Relaxed structures: GeSiN2O

In GeSiN2O, every Ge atom was replaced by Ti, Zr or Hf. Each began in the structure of GeSiN2O, and the atoms and the lattice relaxed within its symmetry.

ZrSiN2O (Cm), held on the lattice of GeSiN2O, relaxed in PBE (Quantum ESPRESSO):
{"group": "Cm", "cell": {"a": 5.676, "b": 9.167, "c": 5.036, "beta": 90.52}, "sites": [["N", "4b", 0.1521, 0.167, 0.8955], ["N", "4b", 0.4485, 0.2305, 0.357], ["O", "2a", 0.1253, 0, 0.354], ["O", "2a", 0.1495, 0.5, 0.7772], ["Si", "4b", 0.1802, 0.1658, 0.2287], ["Zr", "4b", 0.3317, 0.3254, 0.7105]]}
